Relaxed structures: GaAlN2

In GaAlN2, every N atom was replaced by P or As. Each began in the structure of GaAlN2, and the atoms and the lattice relaxed within its symmetry.

GaAlP2 (Cm), relaxed in PBEsol (VASP):
{"group": "Cm", "cell": {"a": 14.308, "b": 3.848, "c": 6.662, "beta": 117.73}, "sites": [["Al", "2a", 0.0016, 0, 0.6691], ["Al", "2a", 0.2509, 0, 0.584], ["Ga", "2a", 0.0013, 0.5, 0.1676], ["Ga", "2a", 0.252, 0.5, 0.0852], ["P", "2a", 0.1882, 0.5, 0.3539], ["P", "2a", 0.1889, 0, 0.8564], ["P", "2a", 0.4383, 0, 0.7718], ["P", "2a", 0.4388, 0.5, 0.272]]}
